Computed properties of Sr2Cu2Ga (Immm)

This crystal was derived from Sr2Cu2Zn (Immm) by replacing Zn by Ga.

Structure relaxed by r2SCAN in our DFT code. Relaxed separately: PBEsol (our DFT code).

Computing times, on virtual CPUs of a shared AMD EPYC server
Method | k-points | One run
r2SCAN (our DFT code) | 10×10×10 | 68 s on 1 CPU
PBEsol (our DFT code) | 10×10×10 | 67 s on 1 CPU
rSCAN (GPAW) | 10×10×10 | not given
HSE06 (our DFT code) | 8×8×8 | 49 s on 8 CPUs
One run is the wall time to compute the 5-atom cell from scratch, at fixed geometry with those k-points, plus any analysis of its bands, orbitals and charges, which differs between methods.

The plasma energy is the unscreened one, from the bands' slopes on the Fermi surface, which was sampled on a fine grid of its own, and not on the k-mesh. It is not the plasmon's energy, which is shifted by transitions between bands. Among metals that have been measured, Drude fits to optical data mostly come within 10% of such values for simple and noble metals. They are up to about 40% lower for transition metals and their compounds, and lower still for strongly correlated ones. The mean over directions is a root mean square. The product ρλ of resistivity and mean free path follows from the Fermi surface alone, which was sampled on a fine grid of its own, and not on the k-mesh. It assumes one mean free path λ for all electrons, and gives neither ρ nor λ by itself. The smaller it is, the less resistivity a thin film's or wire's surfaces add. As a guide to real films it is rough: among metals that have been measured, fits to resistivity against thickness match it for some, and are larger for most, at times tenfold. The mean over directions is a harmonic one.

The crystal is orthorhombic (Immm). Its primitive cell in extended XYZ format, in Å:
5
Lattice="-2.1776 2.9048 4.7761 2.1776 -2.9048 4.7761 2.1776 2.9048 -4.7761" pbc="T T T"
Cu 0 1.258 0
Cu 0 4.552 0
Ga 2.178 0 0
Sr 0 0 2.989
Sr 0 0 6.563

Formation energy (eV/atom): r2SCAN gives −0.203, PBEsol gives −0.181
Volume per atom (Å³): r2SCAN gives 24.17, PBEsol gives 22.95
Drude plasma energy (mean over directions), in eV: r2SCAN gives 4.03, PBEsol gives 3.89
Resistivity times mean free path, ρλ (mean over directions), in 10⁻¹⁶ Ω m²: r2SCAN gives 17.1, PBEsol gives 15.9

It has no band gap in r2SCAN. It has none in HSE06 either.

At 0 K, PBEsol finds no imaginary vibration at the zone centre, though the machine-learned potential PET-OMAD-S finds it unstable, with imaginary vibration in a supercell of 40 atoms (down to 33i cm⁻¹).